Relaxed structures: SnMgSe2

In SnMgSe2, every Mg atom was replaced by Be or Pb. Each began in the structure of SnMgSe2, and the atoms and the lattice relaxed within its symmetry.

SnMgSe2 (P63mc), relaxed in optB88-vdW (SIESTA):
{"group": "P6_3mc", "cell": {"a": 4.195, "c": 15.554}, "sites": [["Mg", "2b", "1/3", "2/3", 0.4046], ["Se", "2b", "1/3", "2/3", 0.5758], ["Se", "2b", "1/3", "2/3", 0.8449], ["Sn", "2b", "1/3", "2/3", 0.1747]]}

SnBeSe2 (P63mc), relaxed in rVV10 (VASP):
{"group": "P6_3mc", "cell": {"a": 3.814, "c": 15.444}, "sites": [["Be", "2b", "1/3", "2/3", 0.405], ["Se", "2b", "1/3", "2/3", 0.5601], ["Se", "2b", "1/3", "2/3", 0.8659], ["Sn", "2b", "1/3", "2/3", 0.169]]}

SnBeSe2 (P63mc), relaxed in LDA (our DFT code):
{"group": "P6_3mc", "cell": {"a": 3.698, "c": 14.829}, "sites": [["Be", "2b", "1/3", "2/3", 0.4052], ["Se", "2b", "1/3", "2/3", 0.5598], ["Se", "2b", "1/3", "2/3", 0.8634], ["Sn", "2b", "1/3", "2/3", 0.1715]]}

SnBeSe2 (P63mc), relaxed in BEEF-vdW (VASP):
{"group": "P6_3mc", "cell": {"a": 3.804, "c": 15.814}, "sites": [["Be", "2b", "1/3", "2/3", 0.4053], ["Se", "2b", "1/3", "2/3", 0.56], ["Se", "2b", "1/3", "2/3", 0.8693], ["Sn", "2b", "1/3", "2/3", 0.1653]]}

SnPbSe2 (P63mc), unstable to distortion according to a learned potential, relaxed in r2SCAN+rVV10 (our DFT code):
{"group": "P6_3mc", "cell": {"a": 4.007, "c": 19.172}, "sites": [["Pb", "2b", "1/3", "2/3", 0.4073], ["Se", "2b", "1/3", "2/3", 0.5948], ["Se", "2b", "1/3", "2/3", 0.8242], ["Sn", "2b", "1/3", "2/3", 0.1737]]}

SnPbSe2 (P63mc), unstable to distortion according to a learned potential, relaxed in rVV10 (VASP) (doubtful: it relaxed to a cell whose proportions differ from the given one's by over 8%):
{"group": "P6_3mc", "cell": {"a": 4.175, "c": 18.359}, "sites": [["Pb", "2b", "1/3", "2/3", 0.4096], ["Se", "2b", "1/3", "2/3", 0.5925], ["Se", "2b", "1/3", "2/3", 0.8225], ["Sn", "2b", "1/3", "2/3", 0.1754]]}

SnPbSe2 (P63mc), unstable to distortion according to a learned potential, relaxed in BEEF-vdW (VASP):
{"group": "P6_3mc", "cell": {"a": 4.183, "c": 19.284}, "sites": [["Pb", "2b", "1/3", "2/3", 0.4071], ["Se", "2b", "1/3", "2/3", 0.5947], ["Se", "2b", "1/3", "2/3", 0.826], ["Sn", "2b", "1/3", "2/3", 0.1721]]}

SnPbSe2 (P63mc), unstable to distortion according to a learned potential, relaxed in optB88-vdW (SIESTA) (doubtful: it relaxed to a cell whose proportions differ from the given one's by over 8%):
{"group": "P6_3mc", "cell": {"a": 4.2, "c": 18.397}, "sites": [["Pb", "2b", "1/3", "2/3", 0.4095], ["Se", "2b", "1/3", "2/3", 0.5924], ["Se", "2b", "1/3", "2/3", 0.8233], ["Sn", "2b", "1/3", "2/3", 0.1749]]}
